Relaxed structures: ZnS

In ZnS, one Zn atom in 16 was replaced by Be, Nb or W. All runs used one cell of 32 atoms, in which the atoms and the lattice relaxed.

ZnS (F-43m), relaxed in vdW-DF (SIESTA):
{"group": "F-43m", "cell": {"a": 5.573}, "sites": [["S", "4d", 0.25, 0.25, 0.75], ["Zn", "4a", 0, 0, 0]]}

Be substituting for Zn in ZnS (F-43m), 1 in 16, relaxed in r2SCAN (VASP):
{"group": "I-43m", "cell": {"a": 10.708}, "sites": [["Be", "2a", 0, 0, 0], ["S", "8c", 0.116, 0.116, 0.116], ["S", "24g", 0.1243, 0.3736, 0.3736], ["Zn", "6b", 0, 0, 0.5], ["Zn", "24g", 0.0001, 0.247, 0.753]]}

Be substituting for Zn in ZnS (F-43m), 1 in 16, relaxed in PBEsol (Quantum ESPRESSO):
{"group": "I-43m", "cell": {"a": 10.638}, "sites": [["Be", "2a", 0, 0, 0], ["S", "8c", 0.1157, 0.1157, 0.1157], ["S", "24g", 0.1242, 0.3736, 0.3736], ["Zn", "6b", 0, 0, 0.5], ["Zn", "24g", 0, 0.2469, 0.7531]]}

Nb substituting for Zn in ZnS (F-43m), 1 in 16, spin-polarized, relaxed in r2SCAN (VASP):
{"group": "I-43m", "cell": {"a": 10.826}, "sites": [["Nb", "2a", 0, 0, 0], ["S", "8c", 0.129, 0.129, 0.129], ["S", "24g", 0.1239, 0.1239, 0.6259], ["Zn", "6b", 0, 0, 0.5], ["Zn", "24g", 0.0008, 0.2523, 0.2523]]}

Nb substituting for Zn in ZnS (F-43m), 1 in 16, spin-polarized, relaxed in PBEsol (Quantum ESPRESSO):
{"group": "I-43m", "cell": {"a": 10.748}, "sites": [["Nb", "2a", 0, 0, 0], ["S", "8c", 0.1281, 0.1281, 0.1281], ["S", "24g", 0.124, 0.124, 0.6259], ["Zn", "6b", 0, 0, 0.5], ["Zn", "24g", 0.0006, 0.2524, 0.2524]]}

W substituting for Zn in ZnS (F-43m), 1 in 16, relaxed in r2SCAN (VASP):
{"group": "I-43m", "cell": {"a": 10.792}, "sites": [["S", "8c", 0.1247, 0.1247, 0.1247], ["S", "24g", 0.1244, 0.1244, 0.6258], ["W", "2a", 0, 0, 0], ["Zn", "6b", 0, 0, 0.5], ["Zn", "24g", 0.0011, 0.2514, 0.2514]]}

W substituting for Zn in ZnS (F-43m), 1 in 16, relaxed in PBEsol (Quantum ESPRESSO):
{"group": "I-43m", "cell": {"a": 10.72}, "sites": [["S", "8c", 0.1241, 0.1241, 0.1241], ["S", "24g", 0.1245, 0.1245, 0.6257], ["W", "2a", 0, 0, 0], ["Zn", "6b", 0, 0, 0.5], ["Zn", "24g", 0.0009, 0.2514, 0.2514]]}

W substituting for Zn in ZnS (F-43m), 1 in 16, relaxed in vdW-DF (SIESTA):
{"group": "I-43m", "cell": {"a": 11.169}, "sites": [["S", "8c", 0.1224, 0.1224, 0.1224], ["S", "24g", 0.1247, 0.1247, 0.6255], ["W", "2a", 0, 0, 0], ["Zn", "6b", 0, 0, 0.5], ["Zn", "24g", 0.0009, 0.2514, 0.2514]]}
